Crystal record: BaIrAsO6 (P312)

BaIrAsO6 was derived from BaRhSbO6 (P312) by replacing Sb by As, then replacing Rh by Ir.

Structure relaxed by HSE06 in our DFT code. Also run on that structure: PBEsol+SOC (VASP). Relaxed separately: r2SCAN (our DFT code).

Computing times, on virtual CPUs of a shared AMD EPYC server
Method | k-points | One run
HSE06 (our DFT code) | 6×6×4 | 69 s on 4 CPUs
r2SCAN (our DFT code) | 6×6×4 | 58 s on 1 CPU
PBEsol+SOC (VASP) | 6×6×4 | not given
r2SCAN+rVV10 (our DFT code) | 6×6×4 | 46 s on 1 CPU
HISS (our DFT code) | 4×4×3 | 70 s on 2 CPUs
One run is the wall time to compute the 9-atom cell from scratch, at fixed geometry with those k-points, plus any analysis of its bands, orbitals and charges, which differs between methods. Semilocal runs correct the energies, forces and stresses of HISS (our DFT code) for a coarse k-mesh, and a single run's time leaves them out.

Bulk BaIrAsO6 was computed with parallel spins. At its relaxed geometry under PBEsol, the lower of two antiparallel starts ends within 15 meV per magnetic atom, so the true order is left open.

The crystal is trigonal (P312). Its primitive cell in extended XYZ format, in Å:
9
Lattice="5.082 0 0 -2.541 4.4012 0 0 0 5.767" pbc="T T T"
O 4.034 1.675 1.828
O 1.615 2.656 1.828
O 1.974 0.07 1.828
O 3.108 0.07 3.939
O 1.048 1.675 3.939
O 3.467 2.656 3.939
Ir 0 2.934 2.883
As 2.541 1.467 2.883
Ba 0 0 0

Ba has 6 O at 2.69 Å; As has 6 O at 1.84 Å; Ir has 6 O at 1.95 Å.

Property | Method and value
Band gap (eV) | HSE06 gives 1.67, r2SCAN gives 0.49, PBEsol+SOC gives 0.00
Formation energy (eV/atom) | HSE06 gives −1.533, r2SCAN gives −1.660
Spin moment per atom (μB) | HSE06 gives 0.22, r2SCAN gives 0.22, PBEsol+SOC gives 0.00
Volume per atom (Å³) | HSE06 gives 14.33, r2SCAN gives 14.46
Harmonic-mean hole mass (m_e) | r2SCAN gives 1.72

The hybrid HISS in our DFT code disagrees on the band gap, giving 2.53 eV.

At 0 K, HSE06 finds no imaginary vibration at the zone centre.